Relaxed structures: NiGaS2Br2

In a sheet of NiGaS2Br2, a fraction x of the Br atoms was replaced by Cl. Every composition used one cell of 12 atoms with 4 of these sites, and the atoms and the in-plane lattice relaxed.

A sheet of NiGaS2Br2, spin-polarized, relaxed in r2SCAN:
12
Lattice="4.8992 3.4475 0 -4.8992 3.4475 0 0 0 18.425" pbc="T T F"
Br -2.45 1.724 6.504
Br 2.45 1.724 6.504
Ni -2.45 3.448 8.195
Ni 2.45 3.448 8.195
S 0 0 8.406
S 0 3.448 8.406
S -2.45 1.724 9.647
S 2.45 1.724 9.647
Ga 0 1.724 10.027
Ga 0 5.171 10.027
Br 0 0 11.896
Br 0 3.448 11.896

A sheet of NiGaS2Br2, spin-polarized, relaxed in PBEsol:
12
Lattice="4.84 3.4247 0 -4.84 3.4247 0 0 0 18.425" pbc="T T F"
Br -2.42 1.712 6.524
Br 2.42 1.712 6.524
Ni -2.42 3.425 8.195
Ni 2.42 3.425 8.195
S 0 0 8.402
S 0 3.425 8.402
S -2.42 1.712 9.616
S 2.42 1.712 9.616
Ga 0 1.712 10.035
Ga 0 5.137 10.035
Br 0 0 11.902
Br 0 3.425 11.902

A sheet of Ni2Ga2S4Br3Cl, spin-polarized, relaxed in r2SCAN:
12
Lattice="4.9193 3.4212 0 -4.9193 3.4212 0 0 0 18.4506" pbc="T T F"
Br -2.46 1.711 6.514
Cl 2.46 1.711 6.681
Ni -2.46 3.436 8.206
Ni 2.46 3.407 8.206
S 0 0 8.398
S 0 3.421 8.398
S -2.46 1.711 9.64
S 2.46 1.711 9.69
Ga -0.002 1.711 10.02
Ga 0.002 5.132 10.02
Br 0 0 11.896
Br 0 3.421 11.896

A sheet of Ni2Ga2S4Br3Cl, spin-polarized, relaxed in PBEsol:
12
Lattice="4.8523 3.4005 0 -4.8523 3.4005 0 0 0 18.4506" pbc="T T F"
Br -2.426 1.7 6.531
Cl 2.426 1.7 6.692
Ni -2.426 3.417 8.202
Ni 2.426 3.384 8.202
S 0 0 8.397
S 0 3.401 8.397
S -2.426 1.7 9.606
S 2.426 1.7 9.658
Ga -0.003 1.7 10.033
Ga 0.003 5.101 10.033
Br 0 0 11.907
Br 0 3.401 11.907

A sheet of NiGaS2BrCl, spin-polarized, relaxed in r2SCAN:
12
Lattice="4.9219 3.3912 0 -4.922 3.3913 0 0 0 18.4227" pbc="T T F"
Br -2.461 1.696 6.506
Cl 2.461 1.696 6.675
Ni -2.457 3.405 8.206
Ni 2.457 3.377 8.206
S 0 0 8.38
S 0 3.391 8.4
S -2.461 1.696 9.649
S 2.461 1.696 9.698
Ga -0.001 1.683 10.023
Ga 0.001 5.099 10.023
Cl 0 0 11.732
Br 0 3.391 11.905

A sheet of NiGaS2BrCl, spin-polarized, relaxed in PBEsol:
12
Lattice="4.8538 3.3718 0 -4.8537 3.3717 0 0 0 18.4227" pbc="T T F"
Br -2.427 1.686 6.521
Cl 2.427 1.686 6.683
Ni -2.422 3.387 8.201
Ni 2.422 3.356 8.201
S 0 0 8.381
S 0 3.372 8.4
S -2.427 1.686 9.614
S 2.427 1.686 9.665
Ga -0.003 1.674 10.037
Ga 0.003 5.069 10.037
Cl 0 0 11.747
Br 0 3.372 11.915

A sheet of Ni2Ga2S4BrCl3, spin-polarized, relaxed in r2SCAN:
12
Lattice="4.9222 3.3656 0 -4.9222 3.3656 0 0 0 18.3948" pbc="T T F"
Br -2.461 1.683 6.499
Cl 2.461 1.683 6.67
Ni -2.461 3.379 8.207
Ni 2.461 3.352 8.207
S 0 0 8.384
S 0 3.366 8.384
S -2.461 1.683 9.658
S 2.461 1.683 9.706
Ga -0.001 1.683 10.025
Ga 0.001 5.048 10.025
Cl 0 0 11.739
Cl 0 3.366 11.739

A sheet of Ni2Ga2S4BrCl3, spin-polarized, relaxed in PBEsol:
12
Lattice="4.8522 3.3469 0 -4.8522 3.3469 0 0 0 18.3948" pbc="T T F"
Br -2.426 1.673 6.512
Cl 2.426 1.673 6.676
Ni 2.426 3.332 8.2
Ni -2.426 3.361 8.2
S 0 0 8.385
S 0 3.347 8.385
S -2.426 1.673 9.622
S 2.426 1.673 9.671
Ga -0.003 1.673 10.041
Ga 0.003 5.02 10.041
Cl 0 0 11.754
Cl 0 3.347 11.754

A sheet of NiGaS2Cl2, spin-polarized, relaxed in r2SCAN:
12
Lattice="4.9337 3.342 0 -4.9337 3.342 0 0 0 18.367" pbc="T T F"
Cl -2.467 1.671 6.64
Cl 2.467 1.671 6.64
Ni -2.467 3.342 8.182
Ni 2.467 3.342 8.182
S 0 0 8.348
S 0 3.342 8.348
S -2.467 1.671 9.665
S 2.467 1.671 9.665
Ga 0 1.671 9.992
Ga 0 5.013 9.992
Cl 0 0 11.712
Cl 0 3.342 11.712

A sheet of NiGaS2Cl2, spin-polarized, relaxed in PBEsol:
12
Lattice="4.8613 3.3241 0 -4.8613 3.3241 0 0 0 18.367" pbc="T T F"
Cl -2.431 1.662 6.647
Cl 2.431 1.662 6.647
Ni -2.431 3.324 8.174
Ni 2.431 3.324 8.174
S 0 0 8.35
S 0 3.324 8.35
S -2.431 1.662 9.629
S 2.431 1.662 9.629
Ga 0 1.662 10.01
Ga 0 4.986 10.01
Cl 0 0 11.729
Cl 0 3.324 11.729
